Relaxed structures: Ba2FeNbO6

Shear strain was applied to Ba2FeNbO6 between [100] and [001]. The strain is the decrease of the right angle between them, in hundredths of a radian. Only the atoms relaxed in the strained cells.

Ba2FeNbO6 (P4/mmm), spin-polarized, relaxed in PBE (VASP):
{"group": "P4/mmm", "cell": {"a": 4.032, "c": 8.415}, "sites": [["Ba", "2h", 0.5, 0.5, 0.229], ["Fe", "1a", 0, 0, 0], ["Nb", "1b", 0, 0, 0.5], ["O", "2e", 0, 0.5, 0.5], ["O", "2f", 0, 0.5, 0], ["O", "2g", 0, 0, 0.2656]]}

Ba2FeNbO6 (P4/mmm), +1.2% shear strain between [100] and [001], spin-polarized, relaxed in PBE (VASP):
{"group": "P2/m", "cell": {"a": 4.032, "b": 4.032, "c": 8.415, "beta": 90.69}, "sites": [["Ba", "2n", 0.4999, 0.5, 0.771], ["Fe", "1a", 0, 0, 0], ["Nb", "1c", 0, 0, 0.5], ["O", "1b", 0, 0.5, 0], ["O", "1d", 0.5, 0, 0], ["O", "1f", 0, 0.5, 0.5], ["O", "1g", 0.5, 0, 0.5], ["O", "2m", 0.002, 0, 0.7344]]}

Ba2FeNbO6 (P4/mmm), +2.4% shear strain between [100] and [001], spin-polarized, relaxed in PBE (VASP):
{"group": "P2/m", "cell": {"a": 4.032, "b": 4.032, "c": 8.415, "beta": 91.38}, "sites": [["Ba", "2n", 0.4997, 0.5, 0.7709], ["Fe", "1a", 0, 0, 0], ["Nb", "1c", 0, 0, 0.5], ["O", "1b", 0, 0.5, 0], ["O", "1d", 0.5, 0, 0], ["O", "1f", 0, 0.5, 0.5], ["O", "1g", 0.5, 0, 0.5], ["O", "2m", 0.004, 0, 0.7344]]}

Ba2FeNbO6 (P4/mmm), +3.6% shear strain between [100] and [001], spin-polarized, relaxed in PBE (VASP):
{"group": "P2/m", "cell": {"a": 4.033, "b": 4.032, "c": 8.416, "beta": 92.06}, "sites": [["Ba", "2n", 0.4995, 0.5, 0.7709], ["Fe", "1a", 0, 0, 0], ["Nb", "1c", 0, 0, 0.5], ["O", "1b", 0, 0.5, 0], ["O", "1d", 0.5, 0, 0], ["O", "1f", 0, 0.5, 0.5], ["O", "1g", 0.5, 0, 0.5], ["O", "2m", 0.006, 0, 0.7343]]}
